Monoclinic Sn2Pb3Se6 from first principles

Sn2Pb3Se6 was built from Sn5Se6 (C2/m) by replacing 60% of the Sn by Ge in an ordered pattern, then replacing Ge by Pb.

Structure relaxed by r2SCAN in our DFT code. Relaxed separately: the hybrid HSE06 (our DFT code) and PBEsol (our DFT code).

Computing times, on virtual CPUs of a shared AMD EPYC server
Method | k-points | One run
r2SCAN (our DFT code) | 6×6×5 | 2.6 min on 2 CPUs
PBEsol (our DFT code) | 6×6×5 | 3.3 min on 1 CPU
SCAN+rVV10 (VASP) | 6×6×5 | not given
r2SCAN+SOC (our DFT code) | 6×6×5 | 2.1 min on 6 CPUs
HSE06 (our DFT code) | 6×6×5 | 96 s on 12 CPUs
HSE03 (our DFT code) | 6×6×5 | 89 s on 12 CPUs
One run is the wall time to compute the 11-atom cell from scratch, at fixed geometry with those k-points, plus any analysis of its bands, orbitals and charges, which differs between methods.

Spin-orbit coupling is left out of the properties listed below, though the crystal holds Pb.

Property | r2SCAN | HSE06 | PBEsol
Band gap (eV) | 0.22 | 0.61 | 0.00
Formation energy (eV/atom) | −0.525 | −0.474 | −0.429
Volume per atom (Å³) | 30.29 | 30.50 | 28.65
Bulk modulus (GPa) | n/a | n/a | 31
Harmonic-mean electron mass (m_e) | n/a | 0.415 | n/a
Shear modulus (GPa) | n/a | n/a | 17

At 0 K, r2SCAN finds no imaginary vibration at the zone centre.

The crystal is monoclinic (C2). Its primitive cell in JSON:
{"lattice_angstrom": [[3.8582, -6.176, 0.0678], [3.8582, 6.176, 0.0678], [-2.3918, 0.0, 6.9496]], "species": ["Se", "Se", "Se", "Se", "Se", "Se", "Sn", "Sn", "Pb", "Pb", "Pb"], "fractional": [[0.1978, 0.205, 0.7485], [0.795, 0.8022, 0.2515], [0.0637, 0.374, 0.2272], [0.9303, 0.624, 0.775], [0.626, 0.9363, 0.7728], [0.376, 0.0697, 0.225], [0.0021, 0.9979, 0.0], [0.8383, 0.1617, 0.5], [0.6702, 0.3298, 0.0], [0.3296, 0.6704, 0.0], [0.1711, 0.8289, 0.5]]}